Relaxed structures: TaW3

Biaxial strain was applied to TaW3 in the (001) plane. Positive strain is tensile. Indices refer to the conventional cell of the ordered crystal (Immm). On the cubic axes of the simpler crystal in which Ta and W aren't told apart, (001) is of the type {110}. The atoms and the rest of the lattice relaxed, so that the only stress is the imposed one.

TaW3 (Immm), relaxed in LDA (Quantum ESPRESSO):
{"group": "Immm", "cell": {"a": 3.154, "b": 4.46, "c": 8.931}, "sites": [["Ta", "2a", 0, 0, 0], ["W", "2c", 0, 0, 0.5], ["W", "4j", 0, 0.5, 0.2473]]}

TaW3 (Immm), relaxed in mBEEF (VASP):
{"group": "Immm", "cell": {"a": 3.16, "b": 4.469, "c": 8.947}, "sites": [["Ta", "2a", 0, 0, 0], ["W", "2c", 0, 0, 0.5], ["W", "4j", 0, 0.5, 0.247]]}

TaW3 (Immm), relaxed in r2SCAN+SOC (our DFT code):
{"group": "Immm", "cell": {"a": 3.194, "b": 4.518, "c": 9.056}, "sites": [["Ta", "2a", 0, 0, 0], ["W", "2c", 0, 0, 0.5], ["W", "4j", 0, 0.5, 0.2465]]}

TaW3 (Immm), relaxed in HSE06 (our DFT code):
{"group": "Immm", "cell": {"a": 3.191, "b": 4.507, "c": 9.042}, "sites": [["Ta", "2a", 0, 0, 0], ["W", "2c", 0, 0, 0.5], ["W", "4j", 0, 0.5, 0.2461]]}

TaW3 (Immm), relaxed in HISS (our DFT code):
{"group": "Immm", "cell": {"a": 3.187, "b": 4.496, "c": 9.031}, "sites": [["Ta", "2a", 0, 0, 0], ["W", "2c", 0, 0, 0.5], ["W", "4j", 0, 0.5, 0.2456]]}

TaW3 (Immm), relaxed in rev-vdW-DF2 (CP2K):
{"group": "Immm", "cell": {"a": 3.195, "b": 4.519, "c": 9.05}, "sites": [["Ta", "2a", 0, 0, 0], ["W", "2c", 0, 0, 0.5], ["W", "4j", 0, 0.5, 0.2469]]}

TaW3 (Immm), -2% biaxial strain in the (001) plane, relaxed in r2SCAN (our DFT code):
{"group": "Immm", "cell": {"a": 3.131, "b": 4.426, "c": 9.221}, "sites": [["Ta", "2a", 0, 0, 0], ["W", "2c", 0, 0, 0.5], ["W", "4j", 0, 0.5, 0.2468]]}

TaW3 (Immm), -2% biaxial strain in the (001) plane, relaxed in PBEsol (our DFT code):
{"group": "Immm", "cell": {"a": 3.115, "b": 4.405, "c": 9.165}, "sites": [["Ta", "2a", 0, 0, 0], ["W", "2c", 0, 0, 0.5], ["W", "4j", 0, 0.5, 0.2472]]}

TaW3 (Immm), -2% biaxial strain in the (001) plane, relaxed in mBEEF (VASP):
{"group": "Immm", "cell": {"a": 3.097, "b": 4.38, "c": 9.111}, "sites": [["Ta", "2a", 0, 0, 0], ["W", "2c", 0, 0, 0.5], ["W", "4j", 0, 0.5, 0.2472]]}

TaW3 (Immm), -2% biaxial strain in the (001) plane, relaxed in r2SCAN+SOC (our DFT code):
{"group": "Immm", "cell": {"a": 3.131, "b": 4.428, "c": 9.227}, "sites": [["Ta", "2a", 0, 0, 0], ["W", "2c", 0, 0, 0.5], ["W", "4j", 0, 0.5, 0.2468]]}

TaW3 (Immm), -2% biaxial strain in the (001) plane, relaxed in HSE06 (our DFT code):
{"group": "Immm", "cell": {"a": 3.127, "b": 4.417, "c": 9.212}, "sites": [["Ta", "2a", 0, 0, 0], ["W", "2c", 0, 0, 0.5], ["W", "4j", 0, 0.5, 0.2463]]}

TaW3 (Immm), -2% biaxial strain in the (001) plane, relaxed in HISS (our DFT code):
{"group": "Immm", "cell": {"a": 3.122, "b": 4.407, "c": 9.211}, "sites": [["Ta", "2a", 0, 0, 0], ["W", "2c", 0, 0, 0.5], ["W", "4j", 0, 0.5, 0.2459]]}

TaW3 (Immm), -1% biaxial strain in the (001) plane, relaxed in r2SCAN (our DFT code):
{"group": "Immm", "cell": {"a": 3.163, "b": 4.472, "c": 9.131}, "sites": [["Ta", "2a", 0, 0, 0], ["W", "2c", 0, 0, 0.5], ["W", "4j", 0, 0.5, 0.2467]]}

TaW3 (Immm), -1% biaxial strain in the (001) plane, relaxed in PBEsol (our DFT code):
{"group": "Immm", "cell": {"a": 3.147, "b": 4.45, "c": 9.085}, "sites": [["Ta", "2a", 0, 0, 0], ["W", "2c", 0, 0, 0.5], ["W", "4j", 0, 0.5, 0.2471]]}

TaW3 (Immm), -1% biaxial strain in the (001) plane, relaxed in mBEEF (VASP):
{"group": "Immm", "cell": {"a": 3.128, "b": 4.424, "c": 9.03}, "sites": [["Ta", "2a", 0, 0, 0], ["W", "2c", 0, 0, 0.5], ["W", "4j", 0, 0.5, 0.2471]]}

TaW3 (Immm), -1% biaxial strain in the (001) plane, relaxed in r2SCAN+SOC (our DFT code):
{"group": "Immm", "cell": {"a": 3.163, "b": 4.473, "c": 9.138}, "sites": [["Ta", "2a", 0, 0, 0], ["W", "2c", 0, 0, 0.5], ["W", "4j", 0, 0.5, 0.2466]]}

TaW3 (Immm), -1% biaxial strain in the (001) plane, relaxed in HSE06 (our DFT code):
{"group": "Immm", "cell": {"a": 3.159, "b": 4.462, "c": 9.124}, "sites": [["Ta", "2a", 0, 0, 0], ["W", "2c", 0, 0, 0.5], ["W", "4j", 0, 0.5, 0.2463]]}

TaW3 (Immm), -1% biaxial strain in the (001) plane, relaxed in HISS (our DFT code):
{"group": "Immm", "cell": {"a": 3.154, "b": 4.452, "c": 9.121}, "sites": [["Ta", "2a", 0, 0, 0], ["W", "2c", 0, 0, 0.5], ["W", "4j", 0, 0.5, 0.2457]]}

TaW3 (Immm), +1% biaxial strain in the (001) plane, relaxed in r2SCAN (our DFT code):
{"group": "Immm", "cell": {"a": 3.226, "b": 4.562, "c": 8.97}, "sites": [["Ta", "2a", 0, 0, 0], ["W", "2c", 0, 0, 0.5], ["W", "4j", 0, 0.5, 0.2465]]}

TaW3 (Immm), +1% biaxial strain in the (001) plane, relaxed in PBEsol (our DFT code):
{"group": "Immm", "cell": {"a": 3.21, "b": 4.54, "c": 8.923}, "sites": [["Ta", "2a", 0, 0, 0], ["W", "2c", 0, 0, 0.5], ["W", "4j", 0, 0.5, 0.2469]]}

TaW3 (Immm), +1% biaxial strain in the (001) plane, relaxed in mBEEF (VASP):
{"group": "Immm", "cell": {"a": 3.192, "b": 4.514, "c": 8.87}, "sites": [["Ta", "2a", 0, 0, 0], ["W", "2c", 0, 0, 0.5], ["W", "4j", 0, 0.5, 0.2469]]}

TaW3 (Immm), +1% biaxial strain in the (001) plane, relaxed in r2SCAN+SOC (our DFT code):
{"group": "Immm", "cell": {"a": 3.226, "b": 4.563, "c": 8.974}, "sites": [["Ta", "2a", 0, 0, 0], ["W", "2c", 0, 0, 0.5], ["W", "4j", 0, 0.5, 0.2464]]}

TaW3 (Immm), +1% biaxial strain in the (001) plane, relaxed in HSE06 (our DFT code):
{"group": "Immm", "cell": {"a": 3.223, "b": 4.552, "c": 8.956}, "sites": [["Ta", "2a", 0, 0, 0], ["W", "2c", 0, 0, 0.5], ["W", "4j", 0, 0.5, 0.246]]}

TaW3 (Immm), +1% biaxial strain in the (001) plane, relaxed in HISS (our DFT code):
{"group": "Immm", "cell": {"a": 3.218, "b": 4.542, "c": 8.949}, "sites": [["Ta", "2a", 0, 0, 0], ["W", "2c", 0, 0, 0.5], ["W", "4j", 0, 0.5, 0.2455]]}

TaW3 (Immm), +2% biaxial strain in the (001) plane, relaxed in r2SCAN (our DFT code):
{"group": "Immm", "cell": {"a": 3.258, "b": 4.607, "c": 8.891}, "sites": [["Ta", "2a", 0, 0, 0], ["W", "2c", 0, 0, 0.5], ["W", "4j", 0, 0.5, 0.2463]]}

TaW3 (Immm), +2% biaxial strain in the (001) plane, relaxed in PBEsol (our DFT code):
{"group": "Immm", "cell": {"a": 3.242, "b": 4.585, "c": 8.846}, "sites": [["Ta", "2a", 0, 0, 0], ["W", "2c", 0, 0, 0.5], ["W", "4j", 0, 0.5, 0.2467]]}

TaW3 (Immm), +2% biaxial strain in the (001) plane, relaxed in LDA (Quantum ESPRESSO):
{"group": "Immm", "cell": {"a": 3.217, "b": 4.55, "c": 8.775}, "sites": [["Ta", "2a", 0, 0, 0], ["W", "2c", 0, 0, 0.5], ["W", "4j", 0, 0.5, 0.247]]}

TaW3 (Immm), +2% biaxial strain in the (001) plane, relaxed in mBEEF (VASP):
{"group": "Immm", "cell": {"a": 3.223, "b": 4.558, "c": 8.794}, "sites": [["Ta", "2a", 0, 0, 0], ["W", "2c", 0, 0, 0.5], ["W", "4j", 0, 0.5, 0.2468]]}

TaW3 (Immm), +2% biaxial strain in the (001) plane, relaxed in r2SCAN+SOC (our DFT code):
{"group": "Immm", "cell": {"a": 3.258, "b": 4.608, "c": 8.893}, "sites": [["Ta", "2a", 0, 0, 0], ["W", "2c", 0, 0, 0.5], ["W", "4j", 0, 0.5, 0.2463]]}

TaW3 (Immm), +2% biaxial strain in the (001) plane, relaxed in HSE06 (our DFT code):
{"group": "Immm", "cell": {"a": 3.255, "b": 4.597, "c": 8.88}, "sites": [["Ta", "2a", 0, 0, 0], ["W", "2c", 0, 0, 0.5], ["W", "4j", 0, 0.5, 0.2459]]}

TaW3 (Immm), +2% biaxial strain in the (001) plane, relaxed in HISS (our DFT code):
{"group": "Immm", "cell": {"a": 3.25, "b": 4.587, "c": 8.862}, "sites": [["Ta", "2a", 0, 0, 0], ["W", "2c", 0, 0, 0.5], ["W", "4j", 0, 0.5, 0.2456]]}

TaW3 (Immm), +2% biaxial strain in the (001) plane, relaxed in rev-vdW-DF2 (CP2K):
{"group": "Immm", "cell": {"a": 3.259, "b": 4.609, "c": 8.895}, "sites": [["Ta", "2a", 0, 0, 0], ["W", "2c", 0, 0, 0.5], ["W", "4j", 0, 0.5, 0.2467]]}

TaW3 (Immm), +2% biaxial strain in the (001) plane, other dimensions held, relaxed in r2SCAN (our DFT code):
{"group": "Immm", "cell": {"a": 3.258, "b": 4.607, "c": 9.051}, "sites": [["Ta", "2a", 0, 0, 0], ["W", "2c", 0, 0, 0.5], ["W", "4j", 0, 0.5, 0.2462]]}

TaW3 (Immm), +2% biaxial strain in the (001) plane, other dimensions held, relaxed in PBEsol (our DFT code):
{"group": "Immm", "cell": {"a": 3.242, "b": 4.585, "c": 9.002}, "sites": [["Ta", "2a", 0, 0, 0], ["W", "2c", 0, 0, 0.5], ["W", "4j", 0, 0.5, 0.2466]]}

TaW3 (Immm), +2% biaxial strain in the (001) plane, other dimensions held, relaxed in mBEEF (VASP):
{"group": "Immm", "cell": {"a": 3.223, "b": 4.558, "c": 8.947}, "sites": [["Ta", "2a", 0, 0, 0], ["W", "2c", 0, 0, 0.5], ["W", "4j", 0, 0.5, 0.2466]]}

TaW3 (Immm), +2% biaxial strain in the (001) plane, other dimensions held, relaxed in r2SCAN+SOC (our DFT code):
{"group": "Immm", "cell": {"a": 3.258, "b": 4.608, "c": 9.056}, "sites": [["Ta", "2a", 0, 0, 0], ["W", "2c", 0, 0, 0.5], ["W", "4j", 0, 0.5, 0.2461]]}

TaW3 (Immm), +2% biaxial strain in the (001) plane, other dimensions held, relaxed in HSE06 (our DFT code):
{"group": "Immm", "cell": {"a": 3.255, "b": 4.597, "c": 9.042}, "sites": [["Ta", "2a", 0, 0, 0], ["W", "2c", 0, 0, 0.5], ["W", "4j", 0, 0.5, 0.2457]]}

TaW3 (Immm), +2% biaxial strain in the (001) plane, other dimensions held, relaxed in HISS (our DFT code):
{"group": "Immm", "cell": {"a": 3.25, "b": 4.587, "c": 9.031}, "sites": [["Ta", "2a", 0, 0, 0], ["W", "2c", 0, 0, 0.5], ["W", "4j", 0, 0.5, 0.2452]]}
